Relaxed structures: TiNbWN3

In TiNbWN3, every W atom was replaced by Mo or Ta. Each began in the structure of TiNbWN3, and the atoms and the lattice relaxed within its symmetry.

TiNbWN3 (Cm), relaxed in r2SCAN:
{"group": "Cm", "cell": {"a": 7.536, "b": 2.888, "c": 5.737, "beta": 102.17}, "sites": [["N", "2a", 0.1107, 0, 0.7752], ["N", "2a", 0.2745, 0.5, 0.4396], ["N", "2a", 0.4484, 0, 0.1176], ["Nb", "2a", 0.3904, 0, 0.7251], ["Ti", "2a", 0.2214, 0.5, 0.0581], ["W", "2a", 0.0547, 0, 0.3845]]}

TiNbMoN3 (Cm), relaxed in r2SCAN:
{"group": "Cm", "cell": {"a": 7.521, "b": 2.893, "c": 5.732, "beta": 102.37}, "sites": [["Mo", "2a", 0.0548, 0, 0.3839], ["N", "2a", 0.1105, 0, 0.7778], ["N", "2a", 0.2755, 0.5, 0.4406], ["N", "2a", 0.4476, 0, 0.1147], ["Nb", "2a", 0.39, 0, 0.7235], ["Ti", "2a", 0.2216, 0.5, 0.0595]]}

TiNbTaN3 (Cm), relaxed in r2SCAN:
{"group": "Cm", "cell": {"a": 7.585, "b": 2.93, "c": 5.794, "beta": 103.01}, "sites": [["N", "2a", 0.1122, 0, 0.7781], ["N", "2a", 0.2764, 0.5, 0.4408], ["N", "2a", 0.4444, 0, 0.1143], ["Nb", "2a", 0.3909, 0, 0.7267], ["Ta", "2a", 0.0531, 0, 0.3868], ["Ti", "2a", 0.223, 0.5, 0.0533]]}
